Relaxed structures: Y18Sn6PTe11

A second P atom was put on Te sites at different distances from the first, in P-doped Y3SnTe2. All runs used one cell of 36 atoms, in which the atoms and the lattice relaxed.

Y18Sn6PTe11 (C2), relaxed in r2SCAN:
{"group": "C2", "cell": {"a": 14.478, "b": 13.102, "c": 12.369, "beta": 115.21}, "sites": [["P", "2b", 0, 0.5004, 0.5], ["Sn", "2a", 0, 0.4954, 0], ["Sn", "2b", 0, 0.1705, 0.5], ["Sn", "4c", 0.165, 0.6702, 0.8319], ["Sn", "4c", 0.1676, 0.9966, 0.3341], ["Te", "2a", 0, 0.1651, 0], ["Te", "2a", 0, 0.8379, 0], ["Te", "2b", 0, 0.8301, 0.5], ["Te", "4c", 0.1658, 0.3291, 0.8331], ["Te", "4c", 0.1661, 0.001, 0.8334], ["Te", "4c", 0.1707, 0.6697, 0.3347], ["Te", "4c", 0.1711, 0.3338, 0.3359], ["Y", "4c", 0.0014, 0.8328, 0.251], ["Y", "4c", 0.0016, 0.5042, 0.7431], ["Y", "4c", 0.0071, 0.1629, 0.2603], ["Y", "4c", 0.154, 0.3459, 0.5768], ["Y", "4c", 0.1581, 0.6503, 0.5837], ["Y", "4c", 0.16, 0.6609, 0.0732], ["Y", "4c", 0.1622, 0.0052, 0.5746], ["Y", "4c", 0.1668, 0.3332, 0.0844], ["Y", "4c", 0.1742, 0.0047, 0.0942]]}

Y18Sn6PTe11 (C2), relaxed in PBEsol:
{"group": "C2", "cell": {"a": 14.264, "b": 12.903, "c": 12.18, "beta": 115.22}, "sites": [["P", "2b", 0, 0.5004, 0.5], ["Sn", "2a", 0, 0.496, 0], ["Sn", "2b", 0, 0.17, 0.5], ["Sn", "4c", 0.1648, 0.6693, 0.832], ["Sn", "4c", 0.1674, 0.9972, 0.3339], ["Te", "2a", 0, 0.1652, 0], ["Te", "2a", 0, 0.8377, 0], ["Te", "2b", 0, 0.8305, 0.5], ["Te", "4c", 0.1656, 0.3298, 0.833], ["Te", "4c", 0.1662, 0.0009, 0.8333], ["Te", "4c", 0.1715, 0.6705, 0.3352], ["Te", "4c", 0.172, 0.3325, 0.3365], ["Y", "4c", 0.0004, 0.5029, 0.2599], ["Y", "4c", 0.0012, 0.8329, 0.2509], ["Y", "4c", 0.0057, 0.164, 0.2577], ["Y", "4c", 0.1545, 0.3455, 0.5772], ["Y", "4c", 0.1575, 0.6517, 0.5819], ["Y", "4c", 0.1614, 0.6624, 0.0758], ["Y", "4c", 0.1631, 0.004, 0.5768], ["Y", "4c", 0.167, 0.3329, 0.0844], ["Y", "4c", 0.1729, 0.0035, 0.0917]]}

Y9Sn3PTe5 (C2), close pair, relaxed in r2SCAN:
{"group": "C2", "cell": {"a": 14.437, "b": 13.009, "c": 12.328, "beta": 115.15}, "sites": [["P", "2b", 0, 0.502, 0.5], ["P", "2b", 0, 0.8288, 0.5], ["Sn", "2a", 0, 0.4961, 0], ["Sn", "2b", 0, 0.1697, 0.5], ["Sn", "4c", 0.1644, 0.6709, 0.8316], ["Sn", "4c", 0.1715, 0.9998, 0.3378], ["Te", "2a", 0, 0.1654, 0], ["Te", "2a", 0, 0.8381, 0], ["Te", "4c", 0.1648, 0.3298, 0.8325], ["Te", "4c", 0.1652, 0, 0.8343], ["Te", "4c", 0.1699, 0.3338, 0.3353], ["Te", "4c", 0.1755, 0.6662, 0.3367], ["Y", "4c", 0.0004, 0.506, 0.742], ["Y", "4c", 0.0052, 0.8321, 0.2696], ["Y", "4c", 0.0073, 0.1616, 0.2608], ["Y", "4c", 0.15, 0.6619, 0.5784], ["Y", "4c", 0.1512, 0.9913, 0.5713], ["Y", "4c", 0.1541, 0.3462, 0.5767], ["Y", "4c", 0.16, 0.6623, 0.0738], ["Y", "4c", 0.1673, 0.3334, 0.0847], ["Y", "4c", 0.1737, 0.0045, 0.0962]]}

Y9Sn3PTe5 (C2), close pair, relaxed in PBEsol:
{"group": "C2", "cell": {"a": 14.218, "b": 12.811, "c": 12.135, "beta": 115.11}, "sites": [["P", "2b", 0, 0.5022, 0.5], ["P", "2b", 0, 0.8287, 0.5], ["Sn", "2a", 0, 0.4967, 0], ["Sn", "2b", 0, 0.1692, 0.5], ["Sn", "4c", 0.1639, 0.6703, 0.8317], ["Sn", "4c", 0.1718, 0.0012, 0.3379], ["Te", "2a", 0, 0.1655, 0], ["Te", "2a", 0, 0.8377, 0], ["Te", "4c", 0.1645, 0.3306, 0.8325], ["Te", "4c", 0.1648, 0.9996, 0.8342], ["Te", "4c", 0.1705, 0.3326, 0.3357], ["Te", "4c", 0.1774, 0.6662, 0.3379], ["Y", "4c", 0.0017, 0.5049, 0.261], ["Y", "4c", 0.0057, 0.1628, 0.258], ["Y", "4c", 0.0061, 0.8321, 0.2689], ["Y", "4c", 0.1494, 0.6635, 0.5769], ["Y", "4c", 0.1519, 0.9898, 0.5735], ["Y", "4c", 0.1544, 0.3461, 0.5771], ["Y", "4c", 0.1619, 0.6635, 0.0766], ["Y", "4c", 0.1676, 0.3332, 0.0848], ["Y", "4c", 0.1727, 0.0036, 0.0936]]}

Y9Sn3PTe5 (C2), far pair, relaxed in r2SCAN:
{"group": "C2", "cell": {"a": 14.42, "b": 13.03, "c": 12.325, "beta": 115.26}, "sites": [["P", "2a", 0, 0.8367, 0], ["P", "2b", 0, 0.5005, 0.5], ["Sn", "2a", 0, 0.4968, 0], ["Sn", "2b", 0, 0.1702, 0.5], ["Sn", "4c", 0.1664, 0.9955, 0.3328], ["Sn", "4c", 0.17, 0.6661, 0.8358], ["Te", "2a", 0, 0.166, 0], ["Te", "2b", 0, 0.8296, 0.5], ["Te", "4c", 0.1653, 0.3297, 0.8327], ["Te", "4c", 0.17, 0.0043, 0.8344], ["Te", "4c", 0.17, 0.6703, 0.3355], ["Te", "4c", 0.1703, 0.3336, 0.3354], ["Y", "4c", 0.0024, 0.5053, 0.7454], ["Y", "4c", 0.0029, 0.8327, 0.7677], ["Y", "4c", 0.006, 0.1616, 0.259], ["Y", "4c", 0.1507, 0.6737, 0.0704], ["Y", "4c", 0.1549, 0.3452, 0.5775], ["Y", "4c", 0.159, 0.651, 0.5861], ["Y", "4c", 0.1613, 0.9934, 0.0857], ["Y", "4c", 0.1617, 0.0039, 0.5741], ["Y", "4c", 0.167, 0.3338, 0.084]]}

Y9Sn3PTe5 (C2), far pair, relaxed in PBEsol:
{"group": "C2", "cell": {"a": 14.205, "b": 12.832, "c": 12.132, "beta": 115.21}, "sites": [["P", "2a", 0, 0.8365, 0], ["P", "2b", 0, 0.5005, 0.5], ["Sn", "2a", 0, 0.4973, 0], ["Sn", "2b", 0, 0.1697, 0.5], ["Sn", "4c", 0.1659, 0.996, 0.3326], ["Sn", "4c", 0.1704, 0.6643, 0.8362], ["Te", "2a", 0, 0.166, 0], ["Te", "2b", 0, 0.83, 0.5], ["Te", "4c", 0.1651, 0.3306, 0.8328], ["Te", "4c", 0.1703, 0.6714, 0.336], ["Te", "4c", 0.171, 0.0051, 0.8349], ["Te", "4c", 0.1711, 0.3323, 0.3359], ["Y", "4c", 0, 0.5039, 0.7418], ["Y", "4c", 0.004, 0.8327, 0.7671], ["Y", "4c", 0.0045, 0.1629, 0.2565], ["Y", "4c", 0.1518, 0.6754, 0.073], ["Y", "4c", 0.1554, 0.3449, 0.578], ["Y", "4c", 0.1584, 0.652, 0.5842], ["Y", "4c", 0.1598, 0.992, 0.0832], ["Y", "4c", 0.1631, 0.003, 0.5766], ["Y", "4c", 0.1672, 0.3334, 0.084]]}
